Relaxed structures: Mn2CoNiP2

The amount of Fe in Mn2CoNiP2 was varied, by putting it in place of one Mn atom (site 1 of 2) in cells of 24 and 12 atoms. In each cell the atoms and the lattice relaxed.

Fe substituting for Mn (site 1 of 2) in Mn2CoNiP2 (P21/m), 12.5% Fe, spin-polarized, relaxed in PBEsol:
24
Lattice="0.0452 -3.4183 5.7582 -0.0452 -3.4183 -5.7582 6.5979 3.4183 0.0017" pbc="T T T"
P 5.76 -0.855 -4.396
P 2.402 -2.56 -4.279
Ni 3.703 -0.855 -3.716
Mn 1.065 -4.273 -3.062
Mn 5.498 0.854 -2.694
Ni 2.847 -2.547 -2.064
P 4.172 -0.855 -1.502
P 0.803 -2.561 -1.36
Co 6.196 -0.855 -0.811
Co 6.163 2.564 -0.806
Fe 2.231 -4.273 -0.19
Mn 2.207 -0.855 -0.163
Mn 4.384 -2.536 0.174
Mn 4.384 0.827 0.174
Co 0.421 -5.976 0.809
Co 0.421 -2.57 0.809
P 5.784 -0.855 1.367
P 2.447 -2.568 1.479
Ni 3.743 -0.855 2.094
Mn 1.096 -4.273 2.694
Mn 5.543 0.855 3.065
Ni 2.892 -2.581 3.694
P 4.164 -0.855 4.304
P 0.848 -2.566 4.398

Fe substituting for Mn (site 1 of 2) in Mn2CoNiP2 (P21/m), 25% Fe, spin-polarized, relaxed in PBEsol:
12
Lattice="0 -3.4384 0 0.043 0 5.7075 -6.5738 0 0.0007" pbc="T T T"
Mn -2.204 -2.579 0.184
Co -6.147 -2.579 0.809
P -4.108 -2.579 1.425
P -0.804 -0.86 1.356
Ni -2.847 -0.86 2.058
Mn -5.465 -0.86 2.672
Mn -1.056 -2.579 3.039
Ni -3.692 -2.579 3.653
P -2.428 -0.86 4.272
P -5.725 -2.579 4.365
Co -0.378 -0.86 4.906
Fe -4.332 -0.86 5.512
